Computed properties of Ga4Te5Se (P1)

Ga4Te5Se was built from Ga2Se3 (Cc) by replacing 83.3% of the Se by Te in an ordered pattern.

Structure relaxed by HSE06 in the program VASP. Relaxed separately: r2SCAN (VASP) and the machine-learned potential PET-OMat-S+D3(BJ).

Computing times, on virtual CPUs of a shared Intel Xeon server
Method | k-points | One run
HSE06 (VASP) | 2×2×2 | 6.3 min on 8 CPUs
r2SCAN (VASP) | 5×5×4 | 3.6 min on 6 CPUs
OFR2 (VASP) | 5×5×4 | 5.2 min on 2 CPUs
PET-OMat-S+D3(BJ) | n/a | under 1 s on 1 CPU
One run is the wall time to compute the 10-atom cell from scratch, at fixed geometry with those k-points, plus any analysis of its bands, orbitals and charges, which differs between methods. Semilocal runs correct the energies, forces and stresses of HSE06 (VASP) for a coarse k-mesh, and a single run's time leaves them out.

Spin-orbit coupling is left out of the properties listed below, though the crystal holds Te. The HSE06 k-mesh is coarse, which can put its gap about 0.1 eV off.

data_Ga4Te5Se
_symmetry_space_group_name_H-M 'P1'
_symmetry_Int_Tables_number 1
_cell_length_a 7.189
_cell_length_b 7.222
_cell_length_c 7.242
_cell_angle_alpha 80.82
_cell_angle_beta 60.97
_cell_angle_gamma 71.5
loop_
_atom_site_label
_atom_site_fract_x
_atom_site_fract_y
_atom_site_fract_z
Ga1 0.9101 0.0016 0.174
Ga2 0.0787 0.5001 0.8233
Ga3 0.7841 0.4941 0.5082
Ga4 0.2802 0.9961 0.5019
Se1 0.7378 0.6241 0.8132
Te1 0.5411 0.1437 0.1666
Te2 0.8765 0.1058 0.5293
Te3 0.4044 0.6091 0.4802
Te4 0.0846 0.6149 0.154
Te5 0.243 0.1154 0.8493

At 0 K, PET-OMat-S+D3(BJ) finds no imaginary vibration in a supercell of 80 atoms.

Property | HSE06 | r2SCAN | PET-OMat-S+D3(BJ)
Band gap (eV) | 1.57 | 1.13 | n/a
Formation energy (eV/atom) | −0.465 | −0.449 | −0.325
Volume per atom (Å³) | 31.18 | 31.13 | 29.92
Bulk modulus (GPa) | n/a | n/a | 29
Harmonic-mean electron mass (m_e) | n/a | 0.272 | n/a

In HSE06 the valence edge is mainly Te p. PBEsol in the program GPAW disagrees on the band gap, giving 0.68 eV.